Relaxed structures: VSe2

Superlattices of VSe2 and NbSe2 were built with (0001) interfaces. Each has n planes of V and then n of Nb, and n was varied. Each stands free: its atoms and lattice relaxed, so the two kinds of layer share one in-plane lattice. The two pure crystals are given unstrained, in the same structure.

VSe2 (R3m), spin-polarized, relaxed in r2SCAN+D3(BJ) (VASP):
{"group": "R3m", "cell": {"a": 3.363, "c": 37.32}, "sites": [["Se", "3a", 0, 0, 0.2919], ["Se", "3a", 0, 0, 0.4581], ["Se", "3a", 0, 0, 0.5422], ["Se", "3a", 0, 0, 0.7081], ["V", "3a", 0, 0, 0.8335], ["V", "3a", 0, 0, 0]]}

NbVSe4 (R3m), 1 + 1 superlattice, spin-polarized, relaxed in rev-vdW-DF2 (VASP):
{"group": "R3m", "cell": {"a": 3.395, "c": 37.04}, "sites": [["Nb", "3a", 0, 0, 0.0003], ["Se", "3a", 0, 0, 0.2875], ["Se", "3a", 0, 0, 0.4575], ["Se", "3a", 0, 0, 0.5418], ["Se", "3a", 0, 0, 0.713], ["V", "3a", 0, 0, 0.1661]]}

NbVSe4 (R3m), 2 + 2 superlattice, spin-polarized, relaxed in r2SCAN+D3(BJ) (VASP):
{"group": "R3m", "cell": {"a": 3.427, "c": 74.702}, "sites": [["Nb", "3a", 0, 0, 0.084], ["Nb", "3a", 0, 0, 0.9992], ["Se", "3a", 0, 0, 0.1472], ["Se", "3a", 0, 0, 0.2284], ["Se", "3a", 0, 0, 0.2699], ["Se", "3a", 0, 0, 0.3548], ["Se", "3a", 0, 0, 0.6435], ["Se", "3a", 0, 0, 0.7282], ["Se", "3a", 0, 0, 0.7731], ["Se", "3a", 0, 0, 0.8546], ["V", "3a", 0, 0, 0.5009], ["V", "3a", 0, 0, 0.5824]]}

NbVSe4 (R3m), 2 + 2 superlattice, spin-polarized, relaxed in rev-vdW-DF2 (VASP):
{"group": "R3m", "cell": {"a": 3.4, "c": 73.999}, "sites": [["Nb", "3a", 0, 0, 0.0007], ["Nb", "3a", 0, 0, 0.9161], ["Se", "3a", 0, 0, 0.1447], ["Se", "3a", 0, 0, 0.2264], ["Se", "3a", 0, 0, 0.2723], ["Se", "3a", 0, 0, 0.3571], ["Se", "3a", 0, 0, 0.6444], ["Se", "3a", 0, 0, 0.73], ["Se", "3a", 0, 0, 0.7722], ["Se", "3a", 0, 0, 0.8531], ["V", "3a", 0, 0, 0.4179], ["V", "3a", 0, 0, 0.4989]]}

NbSe2 (R3m), relaxed in r2SCAN+D3(BJ) (VASP):
{"group": "R3m", "cell": {"a": 3.471, "c": 37.525}, "sites": [["Nb", "3a", 0, 0, 0.0003], ["Nb", "3a", 0, 0, 0.1661], ["Se", "3a", 0, 0, 0.2896], ["Se", "3a", 0, 0, 0.4556], ["Se", "3a", 0, 0, 0.5436], ["Se", "3a", 0, 0, 0.7109]]}
